Relaxed structures: AuCrS2

One point defect at a time was put into AuCrS2: S vacancy; C interstitial; H interstitial. The perfect cell has 32 atoms. Its lattice was held, and the atoms relaxed.

A neutral S vacancy in AuCrS2 (R-3m), 32-atom cell, spin-polarized, relaxed in PBEsol (Quantum ESPRESSO):
{"group": "R3m", "cell": {"a": 6.901, "c": 42.566}, "sites": [["Au", "3a", 0, 0, 0.0846], ["Au", "3a", 0, 0, 0.5407], ["Au", "9b", 0.1668, 0.3336, 0.4186], ["Au", "9b", 0.1808, 0.3616, 0.9185], ["Cr", "3a", 0, 0, 0.3355], ["Cr", "3a", 0, 0, 0.8355], ["Cr", "9b", 0.0019, 0.501, 0.8346], ["Cr", "9b", 0.0069, 0.5034, 0.3344], ["S", "3a", 0, 0, 0.0305], ["S", "3a", 0, 0, 0.1388], ["S", "3a", 0, 0, 0.6374], ["S", "9b", 0.0006, 0.5003, 0.1393], ["S", "9b", 0.1672, 0.3343, 0.3646], ["S", "9b", 0.1675, 0.335, 0.8647], ["S", "9b", 0.168, 0.336, 0.9723]]}

A neutral C interstitial in AuCrS2 (R-3m), 32-atom cell, spin-polarized, relaxed in PBEsol (Quantum ESPRESSO):
33
Lattice="3.4506 -5.9766 0 3.4506 5.9766 0 0 -3.9844 14.1888" pbc="T T T"
Cr 3.521 -2.033 0.04
Cr 5.25 0.953 0.043
S 5.309 -3.065 1.109
S 3.563 -6.042 1.223
S 1.78 -3.026 1.294
S 3.511 -0.028 1.294
Au 5.494 -3.172 3.366
Au 3.644 -6.088 3.525
Au 1.475 -2.962 3.597
Au 3.302 0.203 3.597
S 4.442 -2.565 5.269
S 3.395 -5.944 5.81
S 1.531 -2.967 5.918
S 3.335 0.158 5.918
C 5.318 -3.069 6.618
Cr 3.483 -3.879 6.999
Cr 5.101 -1.076 6.999
Cr 1.624 -0.938 7.132
Cr 3.399 2.022 7.315
S 1.835 -5.043 8.314
S 3.366 -1.943 8.333
S 3.393 -7.883 8.423
S 5.073 -4.974 8.423
Au 1.972 -5.123 10.605
Au 3.612 -2.085 10.611
Au 3.353 -7.79 10.701
Au 4.973 -4.986 10.701
S 1.841 -5.047 12.898
S 3.568 -2.06 12.903
S 3.507 -8.003 12.972
S 5.234 -5.012 12.972
Cr 1.828 -3.058 14.124
Cr 3.562 -0.054 14.124

A neutral H interstitial in AuCrS2 (R-3m), 32-atom cell, spin-polarized, relaxed in PBEsol (Quantum ESPRESSO):
33
Lattice="3.4506 -5.9766 0 3.4506 5.9766 0 0 -3.9844 14.1888" pbc="T T T"
Cr 1.755 1.008 0.039
Cr 3.472 3.982 0.039
Cr 3.483 -1.992 0.068
S 3.46 -5.962 1.277
S 1.741 -3.008 1.272
S 5.221 -2.995 1.31
S 3.493 0.026 1.272
Au 3.33 -5.887 3.573
Au 1.699 -3.061 3.59
Au 5.353 -3.071 3.605
H 2.611 -1.488 3.59
Au 3.518 0.089 3.59
S 3.454 -5.959 5.869
S 1.729 -3.002 5.908
S 5.215 -2.991 5.902
S 3.481 0.033 5.908
Cr 3.469 -3.984 7.139
Cr 1.739 -0.985 7.114
Cr 5.202 -0.982 7.139
Cr 3.468 2.002 7.184
S 3.479 -7.938 8.394
S 1.759 -4.98 8.408
S 5.18 -4.991 8.394
S 3.46 -1.978 8.373
Au 3.553 -7.814 10.685
Au 5.11 -5.117 10.685
Au 1.852 -5.034 10.701
Au 3.382 -1.933 10.667
S 3.492 -7.946 12.975
S 1.764 -4.984 12.994
S 5.194 -4.999 12.975
S 3.465 -1.981 12.959
Cr 5.206 -2.986 14.186
